Ta2V3Fe (R-3m)

Ta2V3Fe was built from Ta2V3Co (R-3m) by replacing Co by Fe.

How was it computed?
r2SCAN: meta-GGA DFT, gave the structure
HSE06: hybrid DFT, relaxed for itself
PBEsol: plane-wave DFT, relaxed for itself

Computing times, on virtual CPUs of a shared AMD EPYC server
Method | k-points | One run
r2SCAN | 9×9×9 | 41 s on 1 CPU
PBEsol | 9×9×9 | 29 s on 1 CPU
r2SCAN+rVV10 | 9×9×9 | 91 s on 1 CPU
HSE06 | 7×7×7 | 36 s on 4 CPUs
One run is the wall time to compute the 6-atom cell from scratch, at fixed geometry with those k-points, plus any analysis of its bands, orbitals and charges, which differs between methods.

The properties listed below are for a state with no moment on Fe. HSE06 tends to make a metal's bands too wide and its moments too large, so a GGA is often nearer to measurement. The density of states is a broadened average over interpolated bands, and can be 20% or more from the value at the Fermi level itself.

Where are the atoms?
The crystal is trigonal (R-3m). Its primitive cell in JSON:
{"lattice_angstrom": [[2.4952, 1.4406, 3.9828], [-2.4952, 1.4406, 3.9828], [0.0, -2.8812, 3.9828]], "species": ["V", "V", "V", "Fe", "Ta", "Ta"], "fractional": [[0.0, 0.0, 0.5], [0.5, 0.0, 0.0], [0.0, 0.5, 0.0], [0.0, 0.0, 0.0], [0.3738, 0.3738, 0.3738], [0.6262, 0.6262, 0.6262]]}

What is known of its stability?
At 0 K, r2SCAN finds no imaginary vibration at the zone centre.

What does the calculation predict?
Formation energy (eV/atom): r2SCAN gives −0.141, HSE06 gives −0.036, PBEsol gives −0.221
Volume per atom (Å³): r2SCAN gives 14.32, HSE06 gives 14.19, PBEsol gives 14.05
Bulk modulus (GPa): HSE06 gives 241, PBEsol gives 231
Density of states at E_F (states/eV per atom): r2SCAN gives 0.82, HSE06 gives 0.50, PBEsol gives 0.91
Shear modulus (GPa): HSE06 gives 99, PBEsol gives 92
Debye temperature from elasticity (K): HSE06 gives 410, PBEsol gives 396

It has no band gap in r2SCAN, and the states at the Fermi level are mainly V d, Ta d and Fe d. It has none in HSE06 either.